Monoclinic FeV2S6 from first principles

FeV2S6 was modelled from MnV2S6 (C2/m) by replacing Mn by Fe.

Method
rev-vdW-DF2: plane-wave DFT (VASP), gave the structure
r2SCAN+D3(BJ): meta-GGA DFT (GPAW), at the rev-vdW-DF2 geometry
MS0: meta-GGA DFT (VASP), at the rev-vdW-DF2 geometry

Computing times, on virtual CPUs of a shared Intel Xeon server
Method | k-points | One run
rev-vdW-DF2 (VASP) | 9×5×9 | not given
r2SCAN+D3(BJ) (GPAW) | 9×5×9 | 15 min on 8 CPUs
MS0 (VASP) | 9×5×9 | not given
HSE06+D3(BJ) (VASP) | 5×3×5 | not given
RPA@PBEsol (VASP) | n/a | not given
PBEsol+DMFT (w2dynamics) | 12×6×12 | not given
One run is the wall time to compute the 9-atom cell from scratch, at fixed geometry with those k-points, plus any analysis of its bands, orbitals and charges, which differs between methods. The RPA's time for a cell covers about twenty starts of its program, on the primitive cell and several k-meshes, which count as one run. DMFT's k-points and times are for primitive cells, which can have fewer atoms, and one run covers its bands and all the iterations of its loop.

In a related crystal, the density of states at E_F still moved on a denser k-mesh. The properties listed below are for a state with no moment on Fe. The formation energy's elemental references include the S8 molecule. MS0 is the first meta-GGA “made simple”. The density of states is a broadened average over interpolated bands, and can be 20% or more from the value at the Fermi level itself.

Structure
The crystal is monoclinic (C2/m). Its primitive cell in extended XYZ format, in Å:
9
Lattice="0 3.1671 0 -2.5904 0 6.412 7.3876 -1.5835 0.1174" pbc="T T T"
S 2.242 0 0.472
S 2.555 1.584 6.058
S 1.083 0 3.658
S 3.714 1.584 2.871
S -1.863 1.584 4.918
S 6.66 0 1.611
V 3.374 0 4.607
V 1.423 1.584 1.923
Fe 0 0 0

Properties
Formation energy (eV/atom): rev-vdW-DF2 gives −0.873
Volume per atom (Å³): rev-vdW-DF2 gives 16.78
Density of states at E_F (states/eV per atom): rev-vdW-DF2 gives 0.39, r2SCAN+D3(BJ) gives 0.31, MS0 gives 0.28

It has no band gap in rev-vdW-DF2, and the states at the Fermi level are mainly V d, Fe d and S p. Dynamical mean-field theory (PBEsol+DMFT in w2dynamics; U = 6.6 eV and J = 0.82 eV on Fe d; U = 4.9 eV and J = 0.64 eV on V d; a static U of 3 eV on S p) describes the paramagnet at 600 K. Such results depend on U and J, and some true Mott insulators stay metals. The paramagnet is a Fermi liquid. It has a mass enhancement of 1.2 and no large unscreened d moment.

Stability
The RPA's numerical error is about 5 meV per atom in a crystal with a clear gap and 15 in one without (40 in a magnetic metal), or at times three times that, so it doesn't resolve smaller differences. Its formation energies count from magnetic elements whose own energies can be 0.1 to 0.2 eV per atom off. In RPA@PBEsol (VASP), at the rev-vdW-DF2 geometry and so with some strain energy, this crystal's formation energy from the elements is −0.834 eV/atom.